BaCaSe2O6 (R-3)

BaCaSe2O6 was built from BaSrSe2O6 (R-3) by replacing Sr by Ca.

HSE06: hybrid DFT, gave the structure
r2SCAN: meta-GGA DFT, relaxed for itself
SevenNet-0+D3(BJ): machine-learned potential, relaxed for itself
r2SCAN+D3(BJ): meta-GGA DFT, relaxed for itself

Computing times, on virtual CPUs of a shared Intel Xeon server
Method | k-points | One run
HSE06 | 4×4×4 | 91 s on 2 CPUs
r2SCAN | 5×5×5 | 82 s on 1 CPU
r2SCAN+D3(BJ) | 5×5×5 | 78 s on 1 CPU
r2SCANh+SOC | 3×3×3 | 3.9 min on 4 CPUs
SevenNet-0+D3(BJ) | n/a | under 1 s on 1 CPU
One run is the wall time to compute the 10-atom cell from scratch, at fixed geometry with those k-points, plus any analysis of its bands, orbitals and charges, which differs between methods. Semilocal runs correct the energies, forces and stresses of HSE06 and r2SCANh+SOC for a coarse k-mesh, and a single run's time leaves them out.

The crystal is trigonal (R-3). Its primitive cell in extended XYZ format, in Å:
10
Lattice="-1.6493 2.8567 -5.9909 3.2986 0 -5.9909 -1.6493 -2.8567 -5.9909" pbc="T T T"
O 0.474 -1.866 -7.596
O -0.474 1.866 -10.376
O 1.379 1.343 -7.596
O -1.379 -1.343 -10.376
O -1.853 0.523 -7.596
O 1.853 -0.523 -10.376
Se 0 0 -14.294
Se 0 0 -3.679
Ca 0 0 -8.986
Ba 0 0 0

Ba has 6 O at 2.84 Å; Ca has 6 O at 2.37 Å; Se has 3 O at 1.69 Å.

Property | HSE06 | r2SCAN | SevenNet-0+D3(BJ) | r2SCAN+D3(BJ)
Band gap (eV) | 5.77 | 4.75 | n/a | 4.74
Formation energy (eV/atom) | −1.877 | −1.993 | −1.975 | −2.029
Volume per atom (Å³) | 16.94 | 16.77 | 17.00 | 16.49
Bulk modulus (GPa) | n/a | n/a | 52 | n/a
Harmonic-mean electron mass (m_e) | n/a | 1.908 | n/a | 1.907
Harmonic-mean hole mass (m_e) | n/a | 3.21 | n/a | 3.13
Shear modulus (GPa) | n/a | n/a | 22 | n/a

In HSE06 the gap is indirect. PBEsol in a DFT program disagrees on the harmonic-mean electron mass, giving 2.427 m_e.

At 0 K, HSE06 finds no imaginary vibration at the zone centre.